Relaxed structures from a DFT study of Sb on W's site in WSe2 (P63/mmc)

They can include metastable forms and reference structures, such as a clean host or a free molecule. Learned potentials proposed many of the starting structures, and made any amorphous part.

A periodic cell (SbSe36W17, charge +1), relaxed in r2SCAN+rVV10:
54
Lattice="9.9001 0 0 4.95 8.5737 0 0 0 13.1509" pbc="T T T"
Se 8.293 6.697 1.516
Se 1.781 0.802 1.577
Se 4.932 0.938 1.577
Se 3.306 3.818 1.628
Se 6.616 3.796 1.634
Se 9.833 4.003 1.582
Se 4.942 6.691 1.633
Se 11.522 6.666 1.578
Se 8.168 0.903 1.656
W 3.373 1.904 3.285
W 6.484 1.871 3.286
Sb 10.155 2.054 3.287
W 4.978 4.78 3.285
W 11.583 4.829 3.285
W 8.174 4.943 3.286
W 6.716 7.465 3.284
W 13.11 7.538 3.283
W 9.875 7.61 3.285
Se 8.167 0.903 4.914
Se 3.306 3.818 4.942
Se 6.616 3.796 4.936
Se 4.942 6.69 4.936
Se 1.784 0.799 4.993
Se 4.932 0.936 4.993
Se 9.834 4.002 4.991
Se 11.524 6.666 4.992
Se 8.293 6.697 5.054
Se 3.294 1.902 8.198
Se 6.595 1.9 8.196
Se 9.894 1.901 8.195
Se 4.945 4.759 8.197
Se 8.244 4.757 8.2
Se 11.545 4.758 8.197
Se 6.592 7.617 8.202
Se 9.896 7.619 8.203
Se 13.194 7.619 8.196
W 1.648 0.956 9.859
W 4.949 0.958 9.859
W 8.249 0.954 9.859
W 3.299 3.812 9.859
W 6.597 3.81 9.859
W 9.9 3.81 9.858
W 4.947 6.669 9.859
W 8.248 6.669 9.859
W 11.553 6.668 9.859
Se 3.293 1.903 11.521
Se 6.596 1.901 11.522
Se 9.894 1.902 11.523
Se 4.944 4.76 11.521
Se 8.243 4.758 11.516
Se 11.545 4.759 11.519
Se 6.592 7.618 11.517
Se 9.896 7.618 11.515
Se 13.194 7.619 11.522

A periodic cell (SbSe36W17, charge +1, atomic moments summing to 1.7 μB), relaxed in r2SCAN+rVV10:
54
Lattice="9.9001 0 0 4.95 8.5737 0 0 0 13.1509" pbc="T T T"
Se 4.96 0.914 1.546
Se 11.53 6.683 1.549
Se 1.774 0.842 1.614
Se 8.137 0.87 1.627
Se 6.603 3.798 1.639
Se 9.881 3.96 1.612
Se 4.951 6.65 1.636
Se 8.285 6.679 1.559
Se 3.268 3.779 1.651
W 3.43 1.833 3.288
W 6.47 1.861 3.288
Sb 9.932 1.919 3.288
W 4.939 4.739 3.288
W 8.204 4.874 3.288
W 11.566 4.891 3.287
W 6.678 7.502 3.288
W 13.115 7.506 3.288
W 9.911 7.617 3.288
Se 8.137 0.869 4.949
Se 3.268 3.779 4.925
Se 6.603 3.797 4.936
Se 4.951 6.649 4.94
Se 1.775 0.841 4.962
Se 4.961 0.912 5.029
Se 9.882 3.959 4.963
Se 8.286 6.678 5.017
Se 11.531 6.681 5.026
Se 3.297 1.888 8.202
Se 6.599 1.889 8.202
Se 9.898 1.889 8.2
Se 4.946 4.745 8.201
Se 8.246 4.745 8.203
Se 11.547 4.746 8.202
Se 6.596 7.605 8.205
Se 9.898 7.606 8.208
Se 13.199 7.606 8.203
W 1.651 0.942 9.864
W 4.952 0.944 9.863
W 8.253 0.942 9.863
W 3.301 3.798 9.863
W 6.6 3.799 9.863
W 9.902 3.799 9.863
W 4.951 6.655 9.863
W 8.25 6.656 9.863
W 11.555 6.656 9.863
Se 3.296 1.89 11.525
Se 6.599 1.889 11.524
Se 9.897 1.89 11.527
Se 4.945 4.746 11.525
Se 8.246 4.746 11.522
Se 11.547 4.747 11.523
Se 6.595 7.606 11.523
Se 9.899 7.606 11.519
Se 13.198 7.607 11.524

A periodic cell (SbSe36W17, charge -1), relaxed in r2SCAN+rVV10:
54
Lattice="9.9001 0 0 4.95 8.5737 0 0 0 13.1509" pbc="T T T"
Se 1.798 0.814 1.565
Se 4.966 0.944 1.558
Se 3.272 3.796 1.632
Se 6.604 3.818 1.647
Se 9.855 4.015 1.568
Se 4.957 6.658 1.644
Se 8.29 6.697 1.597
Se 11.547 6.694 1.57
Se 8.216 0.933 1.685
W 3.397 1.866 3.287
W 6.502 1.877 3.286
Sb 10.157 2.053 3.288
W 4.936 4.749 3.287
W 8.227 4.866 3.287
W 11.559 4.86 3.287
W 6.668 7.544 3.286
W 9.918 7.639 3.287
W 13.141 7.551 3.288
Se 8.217 0.93 4.89
Se 3.272 3.797 4.942
Se 6.604 3.818 4.926
Se 4.957 6.657 4.931
Se 1.802 0.812 5.008
Se 4.965 0.943 5.016
Se 9.855 4.012 5.008
Se 8.29 6.697 4.977
Se 11.548 6.693 5.005
Se 3.308 1.909 8.2
Se 6.61 1.907 8.197
Se 9.908 1.91 8.197
Se 4.957 4.766 8.196
Se 8.255 4.766 8.2
Se 11.558 4.767 8.199
Se 6.605 7.623 8.201
Se 9.908 7.627 8.201
Se 13.208 7.628 8.196
W 1.661 0.96 9.862
W 4.963 0.963 9.863
W 8.263 0.961 9.863
W 3.312 3.819 9.863
W 6.61 3.816 9.863
W 9.911 3.82 9.863
W 4.959 6.676 9.863
W 8.26 6.676 9.863
W 11.565 6.677 9.862
Se 3.306 1.91 11.526
Se 6.61 1.908 11.53
Se 9.908 1.91 11.528
Se 4.957 4.767 11.529
Se 8.254 4.767 11.524
Se 11.558 4.768 11.525
Se 6.605 7.624 11.525
Se 9.909 7.625 11.524
Se 13.208 7.628 11.528

A periodic cell (SbSe36W17, charge -1, atomic moments summing to 1.6 μB), relaxed in r2SCAN+rVV10:
54
Lattice="9.9001 0 0 4.95 8.5737 0 0 0 13.1509" pbc="T T T"
Se 1.807 0.816 1.544
Se 9.861 4.021 1.549
Se 4.946 0.939 1.573
Se 8.134 0.884 1.611
Se 3.285 3.806 1.633
Se 6.611 3.809 1.644
Se 4.95 6.678 1.645
Se 8.286 6.695 1.577
Se 11.532 6.68 1.58
W 3.372 1.884 3.285
W 6.491 1.879 3.285
Sb 10.08 2.012 3.286
W 4.943 4.757 3.285
W 11.563 4.835 3.286
W 8.223 4.877 3.285
W 6.68 7.538 3.286
W 13.124 7.541 3.286
W 9.899 7.626 3.285
Se 3.285 3.805 4.938
Se 6.612 3.808 4.926
Se 4.951 6.677 4.928
Se 1.809 0.814 5.026
Se 4.947 0.938 4.996
Se 8.134 0.884 4.96
Se 9.86 4.019 5.024
Se 8.286 6.694 4.993
Se 11.532 6.679 4.992
Se 3.296 1.902 8.198
Se 6.597 1.9 8.195
Se 9.895 1.902 8.195
Se 4.945 4.761 8.194
Se 8.244 4.759 8.198
Se 11.545 4.759 8.196
Se 6.592 7.616 8.199
Se 9.895 7.62 8.199
Se 13.196 7.621 8.194
W 1.651 0.956 9.858
W 4.953 0.958 9.86
W 8.252 0.955 9.858
W 3.302 3.813 9.858
W 6.599 3.811 9.858
W 9.902 3.813 9.859
W 4.949 6.669 9.859
W 8.25 6.671 9.858
W 11.554 6.671 9.857
Se 3.294 1.902 11.521
Se 6.598 1.9 11.523
Se 9.895 1.902 11.522
Se 4.946 4.759 11.523
Se 8.242 4.759 11.518
Se 11.546 4.76 11.519
Se 6.594 7.618 11.519
Se 9.897 7.617 11.518
Se 13.195 7.62 11.522

A periodic cell (SbSe36W17, charge -3), relaxed in r2SCAN+rVV10:
54
Lattice="9.9001 0 0 4.95 8.5737 0 0 0 13.1509" pbc="T T T"
Se 1.806 0.879 1.548
Se 8.098 0.864 1.505
Se 4.976 0.949 1.563
Se 3.287 3.805 1.641
Se 6.624 3.823 1.641
Se 9.917 3.991 1.551
Se 4.971 6.677 1.646
Se 8.281 6.691 1.617
Se 11.559 6.703 1.578
W 3.41 1.866 3.286
W 6.518 1.89 3.283
Sb 9.866 1.885 3.293
W 4.946 4.755 3.287
W 8.268 4.832 3.285
W 11.565 4.87 3.286
W 6.662 7.597 3.288
W 9.931 7.648 3.286
W 13.156 7.562 3.29
Se 3.287 3.804 4.931
Se 6.625 3.822 4.926
Se 4.972 6.674 4.933
Se 1.814 0.875 5.027
Se 4.98 0.947 5.008
Se 9.916 3.987 5.024
Se 8.281 6.69 4.956
Se 11.558 6.698 4.997
Se 8.097 0.862 5.07
Se 3.314 1.913 8.195
Se 6.614 1.912 8.195
Se 9.913 1.916 8.194
Se 4.963 4.773 8.187
Se 8.262 4.77 8.196
Se 11.563 4.77 8.195
Se 6.608 7.623 8.195
Se 9.912 7.631 8.197
Se 13.216 7.631 8.193
W 1.667 0.962 9.86
W 4.967 0.969 9.865
W 8.269 0.965 9.862
W 3.32 3.823 9.862
W 6.612 3.821 9.86
W 9.916 3.824 9.865
W 4.964 6.675 9.865
W 8.264 6.679 9.863
W 11.571 6.678 9.86
Se 3.311 1.912 11.531
Se 6.617 1.912 11.533
Se 9.915 1.912 11.531
Se 4.966 4.769 11.538
Se 8.256 4.77 11.529
Se 11.565 4.772 11.529
Se 6.611 7.628 11.53
Se 9.915 7.627 11.528
Se 13.214 7.629 11.53

A periodic cell (SbSe36W17, charge -2, atomic moments summing to 0.7 μB), relaxed in r2SCAN+rVV10:
54
Lattice="9.9001 0 0 4.95 8.5737 0 0 0 13.1509" pbc="T T T"
Se 1.814 0.843 1.546
Se 9.889 4.015 1.549
Se 4.976 0.949 1.56
Se 8.169 0.906 1.617
Se 3.283 3.803 1.639
Se 6.617 3.824 1.644
Se 4.968 6.669 1.645
Se 8.291 6.698 1.609
Se 11.557 6.701 1.573
W 3.406 1.866 3.287
W 6.509 1.891 3.286
Sb 10.063 2 3.286
W 4.945 4.755 3.287
W 8.251 4.853 3.287
W 11.563 4.868 3.287
W 6.67 7.572 3.288
W 9.931 7.647 3.287
W 13.152 7.552 3.289
Se 3.282 3.803 4.935
Se 6.618 3.823 4.928
Se 4.968 6.667 4.933
Se 1.817 0.842 5.027
Se 4.977 0.948 5.013
Se 8.171 0.904 4.957
Se 9.888 4.01 5.026
Se 8.291 6.697 4.966
Se 11.557 6.7 5.003
Se 3.317 1.915 8.199
Se 6.617 1.912 8.196
Se 9.916 1.915 8.195
Se 4.965 4.772 8.193
Se 8.263 4.771 8.199
Se 11.565 4.772 8.198
Se 6.612 7.627 8.199
Se 9.915 7.632 8.2
Se 13.216 7.633 8.194
W 1.669 0.965 9.862
W 4.971 0.968 9.864
W 8.271 0.966 9.863
W 3.321 3.824 9.863
W 6.616 3.821 9.862
W 9.919 3.825 9.864
W 4.967 6.679 9.864
W 8.267 6.681 9.863
W 11.572 6.682 9.861
Se 3.314 1.914 11.528
Se 6.618 1.913 11.531
Se 9.916 1.914 11.53
Se 4.965 4.771 11.533
Se 8.261 4.772 11.526
Se 11.567 4.773 11.527
Se 6.613 7.629 11.527
Se 9.916 7.629 11.526
Se 13.215 7.632 11.529

A periodic cell (SbSe36W17, atomic moments summing to 0.9 μB), relaxed in r2SCAN+rVV10:
54
Lattice="9.9001 0 0 4.95 8.5737 0 0 0 13.1509" pbc="T T T"
Se 1.783 0.808 1.568
Se 4.942 0.939 1.569
Se 3.284 3.806 1.625
Se 6.603 3.807 1.641
Se 9.84 4.003 1.573
Se 4.945 6.671 1.639
Se 8.287 6.695 1.564
Se 11.53 6.676 1.575
Se 8.187 0.916 1.669
W 3.375 1.89 3.284
W 6.488 1.873 3.285
Sb 10.151 2.051 3.285
W 4.946 4.759 3.285
W 11.571 4.835 3.285
W 8.206 4.892 3.285
W 6.684 7.517 3.284
W 13.119 7.542 3.285
W 9.894 7.623 3.285
Se 8.187 0.915 4.901
Se 3.285 3.805 4.945
Se 6.603 3.807 4.929
Se 4.946 6.67 4.931
Se 1.784 0.806 5
Se 4.942 0.938 5
Se 9.84 4.001 4.998
Se 8.287 6.695 5.006
Se 11.53 6.675 4.995
Se 3.294 1.902 8.198
Se 6.596 1.9 8.195
Se 9.894 1.901 8.194
Se 4.945 4.759 8.195
Se 8.243 4.758 8.199
Se 11.545 4.759 8.197
Se 6.592 7.616 8.2
Se 9.896 7.619 8.201
Se 13.195 7.62 8.195
W 1.648 0.954 9.859
W 4.95 0.957 9.86
W 8.249 0.954 9.859
W 3.299 3.812 9.859
W 6.597 3.809 9.859
W 9.899 3.811 9.859
W 4.946 6.668 9.859
W 8.248 6.669 9.859
W 11.552 6.669 9.859
Se 3.293 1.903 11.521
Se 6.597 1.9 11.524
Se 9.894 1.902 11.524
Se 4.944 4.759 11.523
Se 8.242 4.759 11.518
Se 11.545 4.76 11.52
Se 6.593 7.617 11.519
Se 9.896 7.618 11.518
Se 13.194 7.62 11.523

A periodic cell (SbSe36W17, atomic moments summing to 2.4 μB), relaxed in r2SCAN+rVV10:
54
Lattice="9.9001 0 0 4.95 8.5737 0 0 0 13.1509" pbc="T T T"
Se 1.796 0.856 1.575
Se 4.964 0.933 1.554
Se 8.115 0.874 1.576
Se 3.272 3.798 1.648
Se 6.612 3.813 1.639
Se 9.89 3.993 1.575
Se 4.955 6.672 1.638
Se 8.283 6.694 1.568
Se 11.536 6.699 1.559
W 3.419 1.854 3.285
W 6.486 1.878 3.285
Sb 9.923 1.927 3.284
W 4.942 4.756 3.285
W 8.22 4.879 3.285
W 11.563 4.894 3.285
W 6.677 7.536 3.285
W 13.126 7.536 3.285
W 9.915 7.636 3.285
Se 3.272 3.798 4.922
Se 6.612 3.812 4.929
Se 4.955 6.671 4.933
Se 1.795 0.856 4.993
Se 4.965 0.931 5.016
Se 8.118 0.874 4.993
Se 9.89 3.99 4.995
Se 8.284 6.693 5.001
Se 11.537 6.698 5.011
Se 3.299 1.905 8.199
Se 6.6 1.905 8.198
Se 9.899 1.905 8.194
Se 4.947 4.761 8.194
Se 8.247 4.761 8.199
Se 11.549 4.761 8.197
Se 6.596 7.619 8.2
Se 9.899 7.622 8.201
Se 13.201 7.621 8.198
W 1.652 0.957 9.859
W 4.954 0.958 9.86
W 8.255 0.957 9.859
W 3.304 3.814 9.859
W 6.6 3.814 9.859
W 9.903 3.813 9.859
W 4.952 6.668 9.86
W 8.252 6.671 9.859
W 11.556 6.671 9.858
Se 3.298 1.905 11.521
Se 6.601 1.905 11.521
Se 9.899 1.904 11.524
Se 4.948 4.761 11.524
Se 8.247 4.761 11.519
Se 11.55 4.762 11.519
Se 6.597 7.619 11.52
Se 9.9 7.619 11.517
Se 13.2 7.62 11.52

A periodic cell (SbSe36W17, charge +1), relaxed in r2SCAN+rVV10:
54
Lattice="9.9001 0 0 4.95 8.5737 0 0 0 13.1509" pbc="T T T"
Se 4.958 0.908 1.502
Se 1.782 0.868 1.606
Se 8.101 0.881 1.603
Se 9.88 3.964 1.636
Se 4.954 6.603 1.629
Se 8.266 6.722 1.562
Se 11.55 6.706 1.567
Se 3.248 3.77 1.663
Se 6.649 3.787 1.654
W 3.47 1.789 3.289
W 6.418 1.822 3.289
Sb 9.902 1.763 3.283
W 4.952 4.685 3.288
W 8.226 4.93 3.289
W 11.561 4.899 3.288
W 6.619 7.528 3.289
W 13.175 7.525 3.289
W 9.91 7.646 3.289
Se 3.249 3.771 4.914
Se 6.649 3.787 4.922
Se 9.88 3.959 4.938
Se 4.954 6.603 4.947
Se 1.781 0.869 4.968
Se 8.103 0.883 4.972
Se 8.267 6.721 5.016
Se 11.551 6.703 5.01
Se 4.959 0.907 5.076
Se 3.296 1.89 8.203
Se 6.6 1.891 8.203
Se 9.898 1.895 8.199
Se 4.947 4.746 8.2
Se 8.247 4.75 8.202
Se 11.548 4.749 8.2
Se 6.594 7.609 8.204
Se 9.899 7.607 8.208
Se 13.201 7.609 8.202
W 1.649 0.945 9.863
W 4.953 0.946 9.863
W 8.255 0.945 9.862
W 3.301 3.801 9.863
W 6.601 3.802 9.863
W 9.903 3.804 9.863
W 4.952 6.656 9.863
W 8.25 6.66 9.863
W 11.556 6.659 9.862
Se 3.295 1.892 11.524
Se 6.6 1.892 11.523
Se 9.897 1.896 11.527
Se 4.946 4.747 11.526
Se 8.247 4.751 11.523
Se 11.548 4.751 11.525
Se 6.594 7.609 11.523
Se 9.9 7.607 11.518
Se 13.2 7.609 11.523

A periodic cell (SbSe36W17, atomic moments summing to 0.8 μB), relaxed in r2SCAN+rVV10:
54
Lattice="9.9001 0 0 4.95 8.5737 0 0 0 13.1509" pbc="T T T"
Se 11.519 6.683 1.529
Se 1.754 0.862 1.625
Se 4.966 0.931 1.561
Se 8.121 0.85 1.594
Se 3.266 3.796 1.636
Se 6.575 3.823 1.612
Se 9.892 3.959 1.591
Se 4.95 6.679 1.633
Se 8.289 6.662 1.564
W 3.405 1.862 3.275
W 6.502 1.911 3.274
Sb 9.826 1.97 3.272
W 4.918 4.763 3.275
W 8.194 4.827 3.274
W 11.552 4.898 3.275
W 6.697 7.525 3.274
W 13.085 7.51 3.274
W 9.914 7.607 3.274
Se 1.754 0.861 4.923
Se 3.266 3.795 4.914
Se 6.576 3.822 4.937
Se 4.95 6.679 4.918
Se 8.123 0.849 4.952
Se 4.967 0.93 4.988
Se 9.894 3.955 4.957
Se 8.289 6.662 4.985
Se 11.519 6.682 5.02
Se 3.299 1.907 8.185
Se 6.601 1.908 8.187
Se 9.9 1.907 8.184
Se 4.947 4.765 8.185
Se 8.248 4.763 8.188
Se 11.549 4.764 8.187
Se 6.598 7.623 8.188
Se 9.899 7.626 8.191
Se 13.2 7.625 8.187
W 1.654 0.959 9.849
W 4.954 0.963 9.849
W 8.254 0.96 9.849
W 3.303 3.816 9.849
W 6.601 3.818 9.849
W 9.903 3.816 9.849
W 4.953 6.674 9.849
W 8.252 6.675 9.849
W 11.555 6.675 9.849
Se 3.298 1.908 11.513
Se 6.6 1.909 11.512
Se 9.9 1.907 11.513
Se 4.946 4.766 11.513
Se 8.248 4.764 11.509
Se 11.549 4.766 11.51
Se 6.598 7.624 11.511
Se 9.899 7.625 11.507
Se 13.199 7.625 11.511

A periodic cell (SbSe36W17, charge -1), relaxed in r2SCAN+rVV10:
54
Lattice="9.9001 0 0 4.95 8.5737 0 0 0 13.1509" pbc="T T T"
Se 1.739 0.859 1.639
Se 4.951 0.93 1.562
Se 8.134 0.868 1.642
Se 6.583 3.813 1.643
Se 9.877 3.978 1.6
Se 4.943 6.646 1.647
Se 8.268 6.678 1.611
Se 11.521 6.684 1.573
Se 3.258 3.787 1.654
W 3.397 1.846 3.297
W 6.474 1.886 3.296
Sb 9.891 1.979 3.293
W 4.918 4.743 3.297
W 8.213 4.832 3.297
W 11.543 4.866 3.297
W 6.644 7.544 3.297
W 13.115 7.515 3.296
W 9.902 7.63 3.297
Se 8.136 0.867 4.947
Se 3.258 3.787 4.941
Se 6.584 3.812 4.948
Se 4.943 6.646 4.948
Se 1.739 0.857 4.953
Se 4.952 0.929 5.03
Se 9.877 3.972 4.993
Se 8.267 6.678 4.982
Se 11.522 6.684 5.021
Se 3.3 1.902 8.2
Se 6.601 1.903 8.201
Se 9.9 1.903 8.199
Se 4.948 4.76 8.198
Se 8.249 4.76 8.202
Se 11.549 4.761 8.201
Se 6.598 7.618 8.201
Se 9.9 7.62 8.204
Se 13.2 7.62 8.2
W 1.654 0.954 9.864
W 4.954 0.957 9.865
W 8.255 0.955 9.865
W 3.303 3.811 9.864
W 6.602 3.812 9.865
W 9.903 3.813 9.865
W 4.953 6.669 9.864
W 8.252 6.67 9.864
W 11.556 6.671 9.865
Se 3.297 1.903 11.53
Se 6.601 1.903 11.53
Se 9.9 1.903 11.53
Se 4.947 4.76 11.531
Se 8.247 4.761 11.527
Se 11.55 4.762 11.528
Se 6.598 7.62 11.529
Se 9.9 7.619 11.526
Se 13.2 7.621 11.529

A periodic cell (SbSe76W37, charge +1), relaxed in r2SCAN+rVV10:
114
Lattice="-11.5501 -8.5737 0 -13.2001 5.7158 0 -6.6001 0 -13.1509" pbc="T T T"
Se -16.33 -7.775 -11.557
Se -18.199 -4.523 -11.558
Se -9.982 -1.952 -11.573
Se -19.825 -1.775 -11.562
Se -11.622 0.911 -11.576
Se -16.405 3.739 -11.567
Se -24.71 -4.768 -11.529
Se -21.414 -4.787 -11.486
Se -14.851 -4.766 -11.537
Se -26.344 -1.929 -11.537
Se -23.08 -1.903 -11.536
Se -13.22 -1.925 -11.524
Se -16.497 -1.849 -11.545
Se -24.763 0.931 -11.529
Se -14.839 0.942 -11.534
Se -8.37 0.878 -11.49
Se -21.465 0.993 -11.531
Se -18.149 0.987 -11.534
Se -19.807 3.852 -11.486
W -14.749 -6.662 -9.863
Sb -17.92 -6.526 -9.863
W -26.367 -3.843 -9.863
W -23.075 -3.803 -9.862
W -13.211 -3.834 -9.862
W -16.443 -3.722 -9.862
W -19.816 -3.609 -9.862
W -24.722 -0.972 -9.862
W -11.571 -0.962 -9.863
W -8.406 -1.048 -9.863
W -21.462 -0.902 -9.863
W -18.159 -0.902 -9.863
W -14.859 -0.944 -9.863
W -10.06 1.82 -9.862
W -23.131 1.909 -9.863
W -19.803 1.923 -9.863
W -16.474 1.895 -9.863
W -13.195 1.89 -9.863
W -17.991 4.658 -9.863
Se -16.331 -7.776 -8.168
Se -21.414 -4.787 -8.238
Se -14.851 -4.767 -8.188
Se -11.563 -4.784 -8.196
Se -18.199 -4.524 -8.167
Se -9.982 -1.952 -8.153
Se -26.345 -1.93 -8.187
Se -23.08 -1.903 -8.188
Se -13.22 -1.925 -8.202
Se -19.825 -1.775 -8.163
Se -16.497 -1.848 -8.18
Se -14.84 0.942 -8.192
Se -8.371 0.878 -8.236
Se -21.465 0.993 -8.194
Se -18.149 0.987 -8.193
Se -16.406 3.739 -8.159
Se -13.16 3.805 -8.197
Se -19.807 3.851 -8.24
Se -11.623 0.911 -8.149
Se -18.148 -6.668 -4.96
Se -19.801 -3.807 -4.953
Se -16.496 -3.81 -4.952
Se -8.252 -0.955 -4.958
Se -4.947 -0.955 -4.953
Se -19.801 1.905 -4.953
Se -9.902 1.906 -4.956
Se -14.845 -6.668 -4.95
Se -11.549 -6.668 -4.943
Se -23.099 -3.809 -4.948
Se -13.198 -3.811 -4.947
Se -9.902 -3.813 -4.947
Se -21.453 -0.951 -4.947
Se -18.15 -0.952 -4.95
Se -14.848 -0.952 -4.949
Se -11.552 -0.953 -4.948
Se -16.499 1.905 -4.949
Se -13.201 1.908 -4.948
Se -14.848 4.765 -4.947
W -13.2 -7.621 -3.281
W -21.449 -4.764 -3.289
W -18.148 -4.763 -3.293
W -14.849 -4.764 -3.286
W -11.55 -4.763 -3.28
W -8.249 -4.762 -3.285
W -23.099 -1.905 -3.281
W -19.8 -1.904 -3.287
W -16.499 -1.905 -3.288
W -13.2 -1.905 -3.285
W -9.899 -1.904 -3.288
W -6.601 -1.905 -3.292
W -18.15 0.954 -3.288
W -14.85 0.953 -3.286
W -11.549 0.954 -3.288
W -8.25 0.952 -3.296
W -4.949 0.953 -3.293
W -16.498 3.81 -3.287
W -13.199 3.811 -3.285
Se -14.853 -6.669 -1.622
Se -11.55 -6.669 -1.614
Se -23.096 -3.814 -1.622
Se -19.798 -3.811 -1.628
Se -16.5 -3.812 -1.625
Se -13.202 -3.808 -1.62
Se -9.898 -3.808 -1.621
Se -6.599 -3.808 -1.625
Se -21.447 -0.951 -1.621
Se -18.149 -0.952 -1.625
Se -14.852 -0.951 -1.624
Se -11.549 -0.951 -1.625
Se -8.248 -0.95 -1.629
Se -4.952 -0.952 -1.63
Se -16.501 1.905 -1.624
Se -13.199 1.906 -1.622
Se -9.896 1.903 -1.629
Se -6.601 1.905 -1.633
Se -14.851 4.762 -1.619

A periodic cell (SbSe76W37, charge -1), relaxed in r2SCAN+rVV10:
114
Lattice="-11.5501 -8.5737 0 -13.2001 5.7158 0 -6.6001 0 -13.1509" pbc="T T T"
Se -16.324 -7.779 -11.562
Se -18.202 -4.535 -11.557
Se -19.831 -1.801 -11.552
Se -11.614 0.917 -11.551
Se -16.426 3.741 -11.554
Se -24.727 -4.781 -11.526
Se -21.445 -4.772 -11.505
Se -14.87 -4.779 -11.522
Se -26.343 -1.937 -11.547
Se -23.089 -1.904 -11.528
Se -16.502 -1.85 -11.547
Se -13.227 -1.93 -11.529
Se -9.969 -1.945 -11.549
Se -24.776 0.931 -11.53
Se -14.848 0.933 -11.539
Se -8.34 0.9 -11.473
Se -21.479 0.984 -11.53
Se -18.16 0.975 -11.527
Se -19.808 3.821 -11.505
W -14.74 -6.695 -9.863
Sb -17.923 -6.545 -9.864
W -26.371 -3.837 -9.863
W -23.088 -3.816 -9.863
W -13.22 -3.831 -9.863
W -19.86 -3.656 -9.863
W -16.466 -3.707 -9.863
W -24.738 -0.974 -9.863
W -11.588 -0.974 -9.863
W -8.347 -1.033 -9.864
W -21.463 -0.902 -9.863
W -18.158 -0.917 -9.863
W -14.861 -0.948 -9.863
W -23.149 1.899 -9.863
W -19.817 1.923 -9.864
W -16.474 1.882 -9.864
W -13.219 1.877 -9.863
W -10.014 1.862 -9.864
W -18.046 4.636 -9.865
Se -8.338 0.902 -8.254
Se -16.324 -7.78 -8.166
Se -21.445 -4.772 -8.222
Se -14.87 -4.779 -8.204
Se -11.576 -4.785 -8.196
Se -18.201 -4.536 -8.171
Se -26.343 -1.938 -8.179
Se -23.089 -1.905 -8.198
Se -16.503 -1.85 -8.179
Se -13.227 -1.93 -8.197
Se -9.968 -1.944 -8.178
Se -19.831 -1.801 -8.175
Se -14.848 0.933 -8.188
Se -11.614 0.917 -8.176
Se -21.478 0.984 -8.196
Se -18.159 0.975 -8.2
Se -16.426 3.741 -8.174
Se -19.807 3.821 -8.223
Se -13.177 3.793 -8.201
Se -18.148 -6.668 -4.96
Se -14.846 -6.668 -4.95
Se -23.101 -3.809 -4.95
Se -19.802 -3.808 -4.955
Se -16.497 -3.81 -4.953
Se -18.15 -0.952 -4.952
Se -14.849 -0.952 -4.951
Se -11.551 -0.953 -4.952
Se -8.25 -0.953 -4.959
Se -4.948 -0.955 -4.953
Se -19.801 1.905 -4.953
Se -16.499 1.906 -4.95
Se -13.201 1.908 -4.95
Se -9.9 1.905 -4.959
Se -11.549 -6.668 -4.945
Se -13.199 -3.811 -4.949
Se -9.901 -3.812 -4.949
Se -21.452 -0.952 -4.949
Se -14.849 4.765 -4.948
W -13.199 -7.621 -3.281
W -21.45 -4.764 -3.29
W -18.149 -4.762 -3.293
W -14.85 -4.764 -3.286
W -11.55 -4.762 -3.282
W -8.249 -4.762 -3.287
W -23.099 -1.905 -3.282
W -19.8 -1.904 -3.287
W -16.5 -1.906 -3.288
W -13.2 -1.905 -3.286
W -9.899 -1.904 -3.289
W -6.6 -1.905 -3.291
W -18.15 0.953 -3.288
W -14.849 0.953 -3.286
W -11.549 0.954 -3.29
W -8.249 0.952 -3.296
W -4.948 0.953 -3.291
W -16.498 3.811 -3.286
W -13.2 3.811 -3.285
Se -14.852 -6.669 -1.619
Se -11.549 -6.668 -1.615
Se -23.097 -3.813 -1.621
Se -19.799 -3.812 -1.627
Se -16.501 -3.811 -1.624
Se -13.202 -3.808 -1.62
Se -9.898 -3.808 -1.622
Se -6.599 -3.809 -1.624
Se -21.448 -0.951 -1.621
Se -18.149 -0.952 -1.624
Se -14.851 -0.952 -1.624
Se -11.549 -0.951 -1.625
Se -8.249 -0.95 -1.629
Se -4.951 -0.952 -1.626
Se -16.5 1.905 -1.623
Se -13.199 1.906 -1.622
Se -9.897 1.904 -1.629
Se -6.6 1.906 -1.63
Se -14.85 4.763 -1.617
